Relaxed structures: Ga6As5Sb

In Ga6As5Sb, one Ga atom in 12 (site 3 of 4) was replaced by Al, Si or Ge. All runs used one cell of 24 atoms, in which the atoms and the lattice relaxed.

Ga6As5Sb (R3), relaxed in PBEsol (VASP):
{"group": "R3", "cell": {"a": 7.004, "c": 20.002}, "sites": [["As", "3a", 0, 0, 0.3733], ["As", "3a", 0, 0, 0.7113], ["As", "9b", 0.005, 0.3373, 0.2087], ["Ga", "3a", 0, 0, 0.1715], ["Ga", "3a", 0, 0, 0.4972], ["Ga", "3a", 0, 0, 0.8361], ["Ga", "9b", 0.0192, 0.3372, 0.3318], ["Sb", "3a", 0, 0, 0.0414]]}

Al substituting for Ga (site 3 of 4) in Ga6As5Sb (R3), 1 in 12, relaxed in PBEsol (VASP):
24
Lattice="-7.0063 0 0 3.5032 -6.0676 0 3.5032 -2.0225 13.3389" pbc="T T T"
Ga -4.713 -3.927 0.032
Ga -1.249 -2.118 0.032
Ga -4.547 -0.023 0.032
As -1.143 -6.091 2.494
As 2.343 -4.012 2.494
As -1.201 -2.032 2.494
Ga 0 -4.045 3.238
Al 3.503 -6.068 3.277
Ga -3.503 -2.023 3.389
As 3.503 -6.068 5.775
Sb 0 -4.045 5.843
As -3.503 -2.023 5.868
Ga -1.249 -6.161 6.702
Ga 2.457 -4.069 6.702
Ga -1.208 -1.906 6.702
As -1.199 -6.075 9.165
As 2.357 -4.068 9.165
As -1.158 -1.992 9.165
Ga 0 -4.045 9.949
Ga -3.503 -2.023 9.91
Ga 3.503 -6.068 10.059
As 0 -4.045 12.446
As 3.503 -6.068 12.537
Sb -3.503 -2.023 12.513

Si substituting for Ga (site 3 of 4) in Ga6As5Sb (R3), 1 in 12, relaxed in PBEsol (VASP):
24
Lattice="-7.0247 0 0 3.5124 -6.0836 0 3.5124 -2.0279 13.2649" pbc="T T T"
Ga -4.711 -3.955 0.023
Ga -1.245 -2.102 0.023
Ga -4.582 -0.027 0.023
As -1.201 -6.115 2.502
As 2.384 -4.066 2.502
As -1.183 -1.986 2.502
Ga 0 -4.056 3.228
Si 3.512 -6.084 3.262
Ga -3.512 -2.028 3.401
As 3.512 -6.084 5.693
Sb 0 -4.056 5.818
As -3.512 -2.028 5.853
Ga -1.248 -6.174 6.655
Ga 2.459 -4.077 6.655
Ga -1.211 -1.915 6.655
As -1.216 -6.086 9.116
As 2.366 -4.094 9.116
As -1.15 -1.988 9.116
Ga -3.512 -2.028 9.801
Ga 0 -4.056 9.879
Ga 3.512 -6.084 10.019
As 0 -4.056 12.394
Sb -3.512 -2.028 12.409
As 3.512 -6.084 12.504

Ge substituting for Ga (site 3 of 4) in Ga6As5Sb (R3), 1 in 12, relaxed in PBEsol (VASP):
24
Lattice="-7.0328 0 0 3.5164 -6.0906 0 3.5164 -2.0302 13.3486" pbc="T T T"
Ga -4.738 -3.929 0.011
Ga -1.261 -2.139 0.011
Ga -4.55 -0.023 0.011
As -1.082 -6.118 2.477
As 2.323 -3.969 2.477
As -1.24 -2.095 2.477
Ge 3.516 -6.091 3.248
Ga 0 -4.06 3.258
Ga -3.516 -2.03 3.418
As 3.516 -6.091 5.812
Sb 0 -4.06 5.858
As -3.516 -2.03 5.885
Ga -1.245 -6.185 6.717
Ga 2.462 -4.076 6.717
Ga -1.217 -1.92 6.717
As -1.2 -6.101 9.179
As 2.367 -4.079 9.179
As -1.167 -2.001 9.179
Ga 0 -4.06 9.948
Ga -3.516 -2.03 9.936
Ga 3.516 -6.091 10.054
As 0 -4.06 12.441
As 3.516 -6.091 12.531
Sb -3.516 -2.03 12.549
